Relaxed structures: InAlPSb

A uniaxial stress strained InAlPSb along [001]. Positive strain is tensile. Indices refer to the conventional cell of the ordered crystal (Pmm2). The atoms and the rest of the lattice relaxed, so that the only stress is the imposed one.

InAlPSb (Pmm2), relaxed in PBEsol (VASP):
{"group": "Pmm2", "cell": {"a": 4.205, "b": 4.274, "c": 6.004}, "sites": [["Al", "1d", 0.5, 0.5, 0.5264], ["In", "1a", 0, 0, 0.9723], ["P", "1b", 0, 0.5, 0.7315], ["Sb", "1c", 0.5, 0, 0.2699]]}

InAlPSb (Pmm2), relaxed in PBEsol+D3(BJ) (GPAW):
{"group": "Pmm2", "cell": {"a": 4.162, "b": 4.228, "c": 5.93}, "sites": [["Al", "1d", 0.5, 0.5, 0.5262], ["In", "1a", 0, 0, 0.9723], ["P", "1b", 0, 0.5, 0.7316], ["Sb", "1c", 0.5, 0, 0.2699]]}

InAlPSb (Pmm2), -1.2% uniaxial strain along [001], relaxed in PBEsol (VASP):
{"group": "Pmm2", "cell": {"a": 4.222, "b": 4.293, "c": 5.932}, "sites": [["Al", "1d", 0.5, 0.5, 0.5267], ["In", "1a", 0, 0, 0.9719], ["P", "1b", 0, 0.5, 0.7311], ["Sb", "1c", 0.5, 0, 0.2703]]}

InAlPSb (Pmm2), -1.2% uniaxial strain along [001], relaxed in PBEsol+D3(BJ) (SIESTA):
{"group": "Pmm2", "cell": {"a": 4.2, "b": 4.268, "c": 5.884}, "sites": [["Al", "1d", 0.5, 0.5, 0.5265], ["In", "1a", 0, 0, 0.972], ["P", "1b", 0, 0.5, 0.7302], ["Sb", "1c", 0.5, 0, 0.2712]]}

InAlPSb (Pmm2), +1.2% uniaxial strain along [001], relaxed in PBEsol (VASP):
{"group": "Pmm2", "cell": {"a": 4.189, "b": 4.257, "c": 6.076}, "sites": [["Al", "1d", 0.5, 0.5, 0.5261], ["In", "1a", 0, 0, 0.9727], ["P", "1b", 0, 0.5, 0.7318], ["Sb", "1c", 0.5, 0, 0.2695]]}

InAlPSb (Pmm2), +1.2% uniaxial strain along [001], relaxed in PBEsol+D3(BJ) (SIESTA):
{"group": "Pmm2", "cell": {"a": 4.166, "b": 4.231, "c": 6.027}, "sites": [["Al", "1d", 0.5, 0.5, 0.5258], ["In", "1a", 0, 0, 0.9729], ["P", "1b", 0, 0.5, 0.7309], ["Sb", "1c", 0.5, 0, 0.2704]]}

InAlPSb (Pmm2), +2.4% uniaxial strain along [001], relaxed in PBEsol (VASP):
{"group": "Pmm2", "cell": {"a": 4.173, "b": 4.24, "c": 6.148}, "sites": [["Al", "1d", 0.5, 0.5, 0.5258], ["In", "1a", 0, 0, 0.973], ["P", "1b", 0, 0.5, 0.732], ["Sb", "1c", 0.5, 0, 0.2692]]}

InAlPSb (Pmm2), +2.4% uniaxial strain along [001], relaxed in PBEsol+D3(BJ) (GPAW):
{"group": "Pmm2", "cell": {"a": 4.129, "b": 4.192, "c": 6.072}, "sites": [["Al", "1d", 0.5, 0.5, 0.5256], ["In", "1a", 0, 0, 0.9731], ["P", "1b", 0, 0.5, 0.7322], ["Sb", "1c", 0.5, 0, 0.2691]]}

InAlPSb (Pmm2), +2.4% uniaxial strain along [001], relaxed in r2SCAN (VASP):
{"group": "Pmm2", "cell": {"a": 4.181, "b": 4.253, "c": 6.183}, "sites": [["Al", "1d", 0.5, 0.5, 0.5253], ["In", "1a", 0, 0, 0.9735], ["P", "1b", 0, 0.5, 0.7312], ["Sb", "1c", 0.5, 0, 0.2699]]}

InAlPSb (Pmm2), +2.4% uniaxial strain along [001], other dimensions held, relaxed in PBEsol (VASP):
{"group": "Pmm2", "cell": {"a": 4.205, "b": 4.274, "c": 6.148}, "sites": [["Al", "1d", 0.5, 0.5, 0.5256], ["In", "1a", 0, 0, 0.9731], ["P", "1b", 0, 0.5, 0.732], ["Sb", "1c", 0.5, 0, 0.2692]]}

InAlPSb (Pmm2), +2.4% uniaxial strain along [001], other dimensions held, relaxed in PBEsol+D3(BJ) (SIESTA):
{"group": "Pmm2", "cell": {"a": 4.183, "b": 4.249, "c": 6.099}, "sites": [["Al", "1d", 0.5, 0.5, 0.5253], ["In", "1a", 0, 0, 0.9734], ["P", "1b", 0, 0.5, 0.7312], ["Sb", "1c", 0.5, 0, 0.2701]]}
